Relaxed structures: HfZrO4

In HfZrO4, every Zr atom was replaced by Ti, Ge or Sn. Each began in the structure of HfZrO4, and the atoms and the lattice relaxed within its symmetry.

HfGeO4 (I41/a), held on the lattice of HfZrO4, relaxed in PBEsol (VASP):
{"group": "I4_1/a", "origin": 2, "cell": {"a": 5.048, "c": 10.307}, "sites": [["Ge", "4a", 0, 0.25, 0.125], ["Hf", "4b", 0, 0.25, 0.625], ["O", "16f", 0.168, 0.4781, 0.7933]]}
